Relaxed structures: RbFeF3

In RbFeF3, every Fe atom was replaced by Co or Cu. Each began in the structure of RbFeF3, and the atoms and the lattice relaxed within its symmetry.

RbCuF3 (Pm-3m), held on the lattice of RbFeF3, relaxed in PBEsol (VASP):
{"group": "Pm-3m", "cell": {"a": 4.135}, "sites": [["Cu", "1b", 0.5, 0.5, 0.5], ["F", "3c", 0, 0.5, 0.5], ["Rb", "1a", 0, 0, 0]]}
